CaPd12 (P6/mmm)

The starting structure is a calculated one from the Open Quantum Materials Database.

How was it computed?
The geometry is from r2SCAN (our DFT code, 500 eV cutoff) under symmetry constraints. Values from PBEsol (our DFT code), the machine-learned potential PET-OMAD-S and the hybrid HSEsol (our DFT code) follow a separate relaxation.

Computing times, on virtual CPUs of a shared AMD EPYC server
Method | k-points | One run
r2SCAN (our DFT code) | 7×7×3 | 57 s on 1 CPU
r2SCAN (VASP) | 7×7×3 | not given
PBEsol (our DFT code) | 7×7×3 | 35 s on 1 CPU
r2SCAN+SOC (our DFT code) | 7×7×3 | 80 s on 2 CPUs
HSEsol (our DFT code) | 7×7×3 | 46 s on 8 CPUs
HSE06 (our DFT code) | 7×7×3 | 53 s on 8 CPUs
PET-OMAD-S | n/a | under 1 s on 1 CPU
One run is the wall time to compute the 13-atom cell from scratch, at fixed geometry with those k-points, plus any analysis of its bands, orbitals and charges, which differs between methods.

HSEsol tends to make a metal's bands too wide and its moments too large, so a GGA is often nearer to measurement. HSEsol is HSE06's screened hybrid on PBEsol in place of PBE. The density of states is a broadened average over interpolated bands, and can be 20% or more from the value at the Fermi level itself.

Where are the atoms?
{"space_group": "P6/mmm (No. 191)", "abc_angstrom": [5.229, 5.229, 9.032], "angles": [90, 90, 120], "sites": [["Ca", "1a", 0, 0, 0], ["Pd", "2c", 0.3333, 0.6667, 0], ["Pd", "2d", 0.3333, 0.6667, 0.5], ["Pd", "2e", 0, 0, 0.3561], ["Pd", "6i", 0, 0.5, 0.2485]]}

What is known of its stability?
At 0 K, PBEsol finds no imaginary vibration at the zone centre.

What does the calculation predict?
Method | Formation energy (eV/atom) | Bulk modulus (GPa) | Density of states within 0.4 eV of E_F (states/eV per atom) | Shear modulus (GPa)
r2SCAN | −0.088 | n/a | 1.31 | n/a
PBEsol | −0.053 | 164 | 1.39 | 45
PET-OMAD-S | −0.065 | 163 | n/a | 40
HSEsol | n/a | n/a | 0.84 | n/a

The tight-binding model GFN1-xTB disagrees on the shear modulus, giving 22 GPa.